Monoclinic MoW4Al from first principles

MoW4Al was modelled from Mo5Al (C2/m) by replacing 80% of the Mo by W in an ordered pattern.

We optimised the atoms and lattice with plane-wave r2SCAN, keeping the symmetry. For comparison we relaxed it with PBEsol and the machine-learned potential SevenNet-0.

Computing times, on virtual CPUs of a shared AMD EPYC server
Method | k-points | One run
r2SCAN | 13×13×7 | 1.8 min on 1 CPU
PBEsol | 13×13×7 | 67 s on 1 CPU
SevenNet-0 | n/a | under 1 s on 1 CPU
One run is the wall time to compute the 6-atom cell from scratch, at fixed geometry with those k-points, plus any analysis of its bands, orbitals and charges, which differs between methods.

The density of states is a broadened average over interpolated bands, and can be 20% or more from the value at the Fermi level itself.

Property | r2SCAN | PBEsol | SevenNet-0
Formation energy (eV/atom) | 0.023 | 0.026 | −0.082
Volume per atom (Å³) | 15.67 | 15.46 | 15.93
Bulk modulus (GPa) | 261 | 264 | 276
Density of states within 0.4 eV of E_F (states/eV per atom) | 0.53 | 0.58 | n/a
Shear modulus (GPa) | 123 | 120 | 34
Debye temperature from elasticity (K) | 378 | 373 | 202

It has no band gap in r2SCAN, and the states at the Fermi level are mainly W d.

At 0 K, PBEsol finds no imaginary vibration at the zone centre. In r2SCAN it is unstable against its elements.

The crystal is monoclinic (C2/m). Its primitive cell in extended XYZ format, in Å:
6
Lattice="4.9397 -1.58 -0.0145 4.9397 1.58 -0.0145 -2.05 0 6.0303" pbc="T T T"
Al -1.025 0 3.015
Mo 0 0 0
W 1.844 0 4.011
W 5.985 0 1.99
W 2.959 0 0.962
W 4.87 0 5.039